Crystal record: Na2AgCuSe2 (P-6m2)

Na2AgCuSe2 was derived from Na2AgAuTe2 (P-6m2) by replacing Te by Se, then replacing Au by Cu.

How was it computed?
Our DFT code relaxed the cell in r2SCAN, with our DFT code's soft PAW datasets, plane waves to 500 eV, Gaussian smearing of 0.1 eV. A copy was also relaxed with the hybrid HSE06 (our DFT code), PBEsol (our DFT code) and the machine-learned potential PET-OMat-S.

Computing times, on virtual CPUs of a shared AMD EPYC server
Method | k-points | One run
r2SCAN (our DFT code) | 10×10×5 | 61 s on 1 CPU
PBEsol (our DFT code) | 10×10×5 | 29 s on 1 CPU
MS2 (GPAW) | 10×10×5 | not given
HSE06 (our DFT code) | 10×10×5 | 47 s on 8 CPUs
PET-OMat-S | n/a | under 1 s on 1 CPU
One run is the wall time to compute the 6-atom cell from scratch, at fixed geometry with those k-points, plus any analysis of its bands, orbitals and charges, which differs between methods.

Where are the atoms?
data_Na2AgCuSe2
_symmetry_space_group_name_H-M 'P-6m2'
_symmetry_Int_Tables_number 187
_cell_length_a 4.321
_cell_length_b 4.321
_cell_length_c 7.919
_cell_angle_alpha 90
_cell_angle_beta 90
_cell_angle_gamma 120
loop_
_atom_site_label
_atom_site_fract_x
_atom_site_fract_y
_atom_site_fract_z
Na1 0 0 0.2523
Ag1 0.3333 0.6667 0
Se1 0.3333 0.6667 0.5
Se2 0.6667 0.3333 0
Cu1 0.6667 0.3333 0.5

What does the calculation predict?
Property | r2SCAN | HSE06 | PBEsol | PET-OMat-S
Band gap (eV) | 0.16 | 0.64 | 0.00 | n/a
Formation energy (eV/atom) | −0.674 | −0.701 | −0.537 | −0.564
Volume per atom (Å³) | 21.34 | 21.77 | 21.09 | 22.13
Bulk modulus (GPa) | n/a | 36 | 39 | 33
Harmonic-mean electron mass (m_e) | n/a | 0.097 | n/a | n/a
Harmonic-mean hole mass (m_e) | n/a | 0.18 | n/a | n/a
Shear modulus (GPa) | n/a | 16 | 17 | 14
Debye temperature from elasticity (K) | n/a | 216 | 221 | 205
Highest TO phonon at Γ (cm⁻¹) | 204 | 201 | 211 | 198

The r2SCAN gap is so narrow that the bands may be crossed or inverted.

What is known of its stability?
At 0 K, r2SCAN finds a vibration that is very soft or unstable, though HSE06 finds no imaginary vibration at the zone centre.